Relaxed structures: Ga3AlO6

One point defect at a time was put into Ga3AlO6: Ga vacancy (site 2 of 3); Ga vacancy (site 3 of 3). The perfect cell has 40 atoms. Its lattice was held, and the atoms relaxed.

A neutral Ga vacancy (site 2 of 3) in Ga3AlO6 (R3), 40-atom cell, spin-polarized, relaxed in r2SCAN:
{"group": "R3", "cell": {"a": 9.855, "c": 13.315}, "sites": [["Al", "3a", 0, 0, 0.1487], ["Al", "9b", 0.0007, 0.5001, 0.1475], ["Ga", "3a", 0, 0, 0.3587], ["Ga", "3a", 0, 0, 0.8296], ["Ga", "9b", 0.0028, 0.5034, 0.6447], ["Ga", "9b", 0.0054, 0.4996, 0.8542], ["Ga", "9b", 0.0078, 0.4997, 0.3603], ["O", "9b", 0, 0.3484, 0.2515], ["O", "9b", 0.014, 0.6759, 0.0811], ["O", "9b", 0.015, 0.1748, 0.0835], ["O", "9b", 0.0211, 0.816, 0.5799], ["O", "9b", 0.15, 0.1463, 0.248], ["O", "9b", 0.1632, 0.6841, 0.5789], ["O", "9b", 0.1642, 0.4874, 0.0882], ["O", "9b", 0.1679, 0.009, 0.755]]}

A neutral Ga vacancy (site 3 of 3) in Ga3AlO6 (R3), 40-atom cell, spin-polarized, relaxed in r2SCAN:
{"group": "R3", "cell": {"a": 9.855, "c": 13.315}, "sites": [["Al", "3a", 0, 0, 0.1655], ["Al", "9b", 0.1672, 0.8274, 0.4841], ["Ga", "3a", 0, 0, 0.6445], ["Ga", "3a", 0, 0, 0.8565], ["Ga", "9b", 0.1663, 0.8235, 0.9765], ["Ga", "9b", 0.1664, 0.3356, 0.692], ["Ga", "9b", 0.1672, 0.8328, 0.1915], ["O", "9b", 0.0005, 0.8448, 0.2423], ["O", "9b", 0.0133, 0.6704, 0.0799], ["O", "9b", 0.0164, 0.1767, 0.0834], ["O", "9b", 0.0196, 0.3381, 0.5827], ["O", "9b", 0.0209, 0.8397, 0.5764], ["O", "9b", 0.1394, 0.4615, 0.0853], ["O", "9b", 0.1559, 0.0052, 0.7496], ["O", "9b", 0.1643, 0.6822, 0.5809]]}

A neutral Ga vacancy (site 3 of 3) in Ga3AlO6 (R3), 40-atom cell, spin-polarized, relaxed in PBEsol:
{"group": "R3", "cell": {"a": 9.888, "c": 13.335}, "sites": [["Al", "3a", 0, 0, 0.1619], ["Al", "9b", 0.1683, 0.8307, 0.4828], ["Ga", "3a", 0, 0, 0.6456], ["Ga", "3a", 0, 0, 0.8583], ["Ga", "9b", 0.1668, 0.3357, 0.6918], ["Ga", "9b", 0.1677, 0.3384, 0.1899], ["Ga", "9b", 0.1691, 0.8233, 0.978], ["O", "9b", 0.003, 0.8459, 0.2411], ["O", "9b", 0.0134, 0.1713, 0.0835], ["O", "9b", 0.0141, 0.671, 0.0802], ["O", "9b", 0.0201, 0.339, 0.5831], ["O", "9b", 0.0219, 0.8396, 0.5781], ["O", "9b", 0.1414, 0.4625, 0.0856], ["O", "9b", 0.1553, 0.0046, 0.75], ["O", "9b", 0.1624, 0.6812, 0.5809]]}
